Monoclinic La3Fe2RuCo6 from first principles

This crystal was built from LaRuCo2 (R-3m) by replacing 66.7% of the Ru by Fe in an ordered pattern.

Method
The DFT code relaxed the cell in r2SCAN, with the DFT code's soft PAW datasets, plane waves to 500 eV, Gaussian smearing of 0.1 eV. A copy was also relaxed with the hybrid HSE12 and PBEsol.

Computing times, on virtual CPUs of a shared AMD EPYC server
Method | k-points | One run
r2SCAN | 6×6×6 | 2.7 min on 2 CPUs
PBEsol | 6×6×6 | 1.8 min on 2 CPUs
HSE12 | 6×6×6 | 2.9 min on 16 CPUs
PBEsol+DMFT (w2dynamics) | 6×6×6 | not given
One run is the wall time to compute the 12-atom cell from scratch, at fixed geometry with those k-points, plus any analysis of its bands, orbitals and charges, which differs between methods. DMFT's k-points and times are for primitive cells, which can have fewer atoms, and one run covers its bands and all the iterations of its loop.

r2SCAN tends to overstate a metal's moments. HSE12 tends to make a metal's bands too wide and its moments too large, so a GGA is often nearer to measurement. HSE12 is a refit of the screened hybrid HSE06, with more exact exchange. Bulk La3Fe2RuCo6 was computed with parallel spins. At its relaxed geometry under PBEsol, one antiparallel start ends within 15 meV per magnetic atom, so the true order is left open. That test may not hold for r2SCAN, which finds much larger moments.

Properties
Property | r2SCAN | HSE12 | PBEsol
Formation energy (eV/atom) | 0.016 | n/a | 0.007
Spin moment per atom (μB) | 1.07 | 1.30 | 0.69
Volume per atom (Å³) | 18.62 | 20.15 | 17.31
Bulk modulus (GPa) | n/a | n/a | 110

It has no band gap in r2SCAN. It has none in HSE12 either. Dynamical mean-field theory (PBEsol+DMFT in w2dynamics; U = 7.3 eV and J = 0.88 eV on Co d; U = 6.6 eV and J = 0.82 eV on Fe d; U = 4.7 eV and J = 0.62 eV on Ru d; no 4f states) describes the paramagnet at 600 K. Such results depend on U and J. The paramagnet is a bad metal, in which d electrons of Fe scatter too strongly to form quasiparticles, so it has no mass enhancement. It has unscreened d moments of up to 2.0 μB.

Stability
At 0 K, r2SCAN finds no imaginary vibration at the zone centre. Its r2SCAN energy of mixing from LaRuCo2 and LaFeCo2 in the R-3m structure is +3 meV/atom.

Structure
The crystal is monoclinic (C2/m). Its primitive cell in extended XYZ format, in Å:
12
Lattice="2.0587 1.1886 5.0577 -4.1295 -2.3841 5.0643 -0.0034 -7.1396 0.0033" pbc="T T T"
Co -2.086 -5.947 7.924
Co -2.067 -3.589 2.863
Co 0.013 0.007 2.851
Co 0.012 -2.389 2.201
Co -2.083 -1.203 7.271
Co -0.007 -4.747 7.262
Fe -0.005 -4.76 2.532
Fe -2.069 -3.576 7.593
Ru -2.065 -1.192 2.532
La 0 0 0
La -2.058 -5.971 5.064
La -0.016 -2.364 5.061